Computed properties of K4Li2AsP (Amm2)

K4Li2AsP was built from K2LiAs (C2221; itself made from K2AgAs by substitution) by replacing 50% of the As by P in an ordered pattern.

The geometry is from PBE (Quantum ESPRESSO, 45 Ry cutoff) under symmetry constraints. Single-point runs followed with the hybrid HSE06 (VASP). Values from the machine-learned potential PET-OMat-S follow a separate relaxation.

Computing times, on virtual CPUs of a shared server
Method | k-points | One run
PBE (Quantum ESPRESSO) | 4×4×4 | 4.9 min on 2 CPUs
r2SCAN (GPAW) | 4×4×4 | not given
HSE06 (VASP) | 2×2×2 | not given
PET-OMat-S | n/a | under 1 s on 1 CPU
One run is the wall time to compute the 8-atom cell from scratch, at fixed geometry with those k-points, plus any analysis of its bands, orbitals and charges, which differs between methods.

The formation energy's elemental references include orthorhombic P.

The crystal is orthorhombic (Amm2). Its primitive cell in JSON:
{"lattice_angstrom": [[4.0068, -5.0141, 0.0], [4.0068, 5.0141, 0.0], [0.0, 0.0, 5.9354]], "species": ["Li", "Li", "K", "K", "K", "K", "P", "As"], "fractional": [[0.4942, 0.4942, 0.7447], [0.4942, 0.4942, 0.2553], [0.0394, 0.6995, 0.5], [0.9711, 0.3046, 0.0], [0.3046, 0.9711, 0.0], [0.6995, 0.0394, 0.5], [0.2563, 0.2563, 0.5], [0.7408, 0.7408, 0.0]]}

Band gap (eV): PBE gives 0.79, HSE06 gives 1.37
Formation energy (eV/atom): PBE gives −0.431, PET-OMat-S gives −0.428
Volume per atom (Å³): PBE gives 29.81, PET-OMat-S gives 30.07
Bulk modulus (GPa): PET-OMat-S gives 16

In PBE the gap is indirect; the valence edge is mainly P p and As p. LDA in the program GPAW disagrees on the volume per atom, giving 27.03 Å³. Local-orbital LDA in the program SIESTA disagrees on the volume per atom, giving 27.08 Å³.

At 0 K, PBE finds no imaginary vibration at the zone centre.